Relaxed structures: CrN

One point defect at a time was put into CrN: N vacancy; Cr vacancy. The perfect cell has 32 atoms. Its lattice was held, and the atoms relaxed.

CrN (I4/mmm), spin-polarized, relaxed in PBE (Quantum ESPRESSO):
{"group": "I4/mmm", "cell": {"a": 2.931, "c": 4.12}, "sites": [["Cr", "2a", 0, 0, 0], ["N", "2b", 0, 0, 0.5]]}

A neutral N vacancy in CrN (I4/mmm), 32-atom cell, spin-polarized, relaxed in PBE (Quantum ESPRESSO):
{"group": "I4/mmm", "cell": {"a": 8.29, "c": 8.241}, "sites": [["Cr", "4d", 0, 0.5, 0.25], ["Cr", "4e", 0, 0, 0.2484], ["Cr", "8f", 0.25, 0.25, 0.25], ["Cr", "8i", 0, 0.2512, 0], ["Cr", "8j", 0, 0.2505, 0.5], ["N", "2a", 0, 0, 0], ["N", "4c", 0, 0.5, 0], ["N", "8h", 0.2485, 0.2485, 0.5], ["N", "16n", 0, 0.2484, 0.2516]]}

A neutral Cr vacancy in CrN (I4/mmm), 32-atom cell, spin-polarized, relaxed in PBE (Quantum ESPRESSO):
{"group": "I4/mmm", "cell": {"a": 8.29, "c": 8.241}, "sites": [["Cr", "2b", 0, 0, 0.5], ["Cr", "4c", 0, 0.5, 0], ["Cr", "8h", 0.2409, 0.2409, 0], ["Cr", "16n", 0, 0.2439, 0.2459], ["N", "4d", 0, 0.5, 0.25], ["N", "4e", 0, 0, 0.2537], ["N", "8f", 0.25, 0.25, 0.25], ["N", "8i", 0, 0.2611, 0], ["N", "8j", 0, 0.2502, 0.5]]}
